Sn5STe4 (C2/m)

Sn5STe4 was modelled from Pb5STe4 (C2/m; itself made from PbTe by substitution) by replacing Pb by Sn.

Method
r2SCAN: meta-GGA DFT (our DFT code), gave the structure
HSE06: hybrid DFT (our DFT code), at the r2SCAN geometry
PBEsol: plane-wave DFT (our DFT code), relaxed for itself
SevenNet-l3i5: machine-learned potential, relaxed for itself

Computing times, on virtual CPUs of a shared AMD EPYC server
Method | k-points | One run
r2SCAN (our DFT code) | 6×6×6 | 81 s on 2 CPUs
r2SCAN (GPAW) | 6×6×6 | not given
PBEsol (our DFT code) | 6×6×6 | 80 s on 1 CPU
rSCAN (VASP) | 6×6×6 | not given
HSE06 (our DFT code) | 3×3×3 | 40 s on 2 CPUs
HSE12 (VASP) | 3×3×3 | not given
SevenNet-l3i5 | n/a | under 1 s on 1 CPU
One run is the wall time to compute the 10-atom cell from scratch, at fixed geometry with those k-points, plus any analysis of its bands, orbitals and charges, which differs between methods.

Spin-orbit coupling is left out of the properties listed below, though the crystal holds Te. The formation energy's elemental references include the S8 molecule.

Structure
data_Sn5STe4
_symmetry_space_group_name_H-M 'C2/m'
_symmetry_Int_Tables_number 12
_cell_length_a 14.658
_cell_length_b 4.434
_cell_length_c 10.818
_cell_angle_alpha 90
_cell_angle_beta 119.39
_cell_angle_gamma 90
loop_
_atom_site_label
_atom_site_fract_x
_atom_site_fract_y
_atom_site_fract_z
S1 0 0 0.5
Te1 0.3935 0 0.0938
Te2 0.194 0 0.3068
Sn1 0.5902 0 0.4087
Sn2 0.1924 0 0.7831
Sn3 0 0 0

Properties
Property | r2SCAN | HSE06 | PBEsol | SevenNet-l3i5
Band gap (eV) | 0.03 | 0.13 | 0.00 | n/a
Formation energy (eV/atom) | −0.272 | n/a | −0.311 | −0.305
Volume per atom (Å³) | 30.63 | n/a | 29.43 | 30.96
Bulk modulus (GPa) | n/a | n/a | 49 | 41
Shear modulus (GPa) | n/a | n/a | 30 | 22
Debye temperature from elasticity (K) | n/a | n/a | 230 | 198
Highest TO phonon at Γ (cm⁻¹) | 145 | n/a | 153 | 142

The r2SCAN gap is so narrow that the bands may be crossed or inverted.

Stability
The polar vibrations of monochalcogenides of Ge, Sn or Pb are sensitive to the pseudopotential, the basis and, with a narrow gap or none, the k-mesh. Under one functional, two programs can differ on them by tens of cm⁻¹, and even on whether the cell is stable, so a difference between methods needn't come from the functional. At 0 K, r2SCAN finds it unstable, with imaginary vibration at the zone centre (down to 73i cm⁻¹).